Relaxed structures: InAl2Sb3

In InAl2Sb3, every Sb atom was replaced by N or Bi. Each began in the structure of InAl2Sb3, and the atoms and the lattice relaxed within its symmetry.

InAl2Sb3 (Imm2), relaxed in r2SCAN:
{"group": "Imm2", "cell": {"a": 4.453, "b": 13.351, "c": 6.298}, "sites": [["Al", "4d", 0, 0.3316, 0.0003], ["In", "2a", 0, 0, 0.999], ["Sb", "2b", 0, 0.5, 0.7717], ["Sb", "4d", 0, 0.1735, 0.7393]]}

InAl2Sb3 (Imm2), relaxed in r2SCAN+D3(BJ):
{"group": "Imm2", "cell": {"a": 4.431, "b": 13.284, "c": 6.267}, "sites": [["Al", "4d", 0, 0.3316, 0.0004], ["In", "2a", 0, 0, 0.9988], ["Sb", "2b", 0, 0.5, 0.7717], ["Sb", "4d", 0, 0.1736, 0.7393]]}

InAl2N3 (Imm2), relaxed in r2SCAN+D3(BJ):
{"group": "Imm2", "cell": {"a": 3.201, "b": 9.688, "c": 4.564}, "sites": [["Al", "4d", 0, 0.3296, 0.0011], ["In", "2a", 0, 0, 0.0034], ["N", "2b", 0, 0.5, 0.1959], ["N", "4d", 0, 0.1832, 0.2742]]}

InAl2Bi3 (Imm2), relaxed in PBEsol:
{"group": "Imm2", "cell": {"a": 4.583, "b": 13.717, "c": 6.459}, "sites": [["Al", "4d", 0, 0.3317, 0.0006], ["Bi", "2b", 0, 0.5, 0.7704], ["Bi", "4d", 0, 0.1732, 0.7396], ["In", "2a", 0, 0, 0.999]]}

InAl2Bi3 (Imm2), relaxed in r2SCAN+D3(BJ):
{"group": "Imm2", "cell": {"a": 4.569, "b": 13.695, "c": 6.455}, "sites": [["Al", "4d", 0, 0.3317, 0.0005], ["Bi", "2b", 0, 0.5, 0.7714], ["Bi", "4d", 0, 0.1735, 0.7395], ["In", "2a", 0, 0, 0.9987]]}

InAl2Bi3 (Imm2), held on the lattice of InAl2Sb3, relaxed in r2SCAN:
{"group": "Imm2", "cell": {"a": 4.453, "b": 13.351, "c": 6.298}, "sites": [["Al", "4d", 0, 0.3318, 0.0013], ["Bi", "2b", 0, 0.5, 0.7718], ["Bi", "4d", 0, 0.1741, 0.7391], ["In", "2a", 0, 0, 0.9973]]}

InAl2Bi3 (Imm2), held on the lattice of InAl2Sb3, relaxed in PBEsol:
{"group": "Imm2", "cell": {"a": 4.439, "b": 13.295, "c": 6.268}, "sites": [["Al", "4d", 0, 0.3319, 0.0016], ["Bi", "2b", 0, 0.5, 0.771], ["Bi", "4d", 0, 0.174, 0.7394], ["In", "2a", 0, 0, 0.997]]}

InAl2Bi3 (Imm2), held on the lattice of InAl2Sb3, relaxed in r2SCAN+D3(BJ):
{"group": "Imm2", "cell": {"a": 4.431, "b": 13.284, "c": 6.267}, "sites": [["Al", "4d", 0, 0.3319, 0.0015], ["Bi", "2b", 0, 0.5, 0.7719], ["Bi", "4d", 0, 0.1742, 0.7391], ["In", "2a", 0, 0, 0.9969]]}
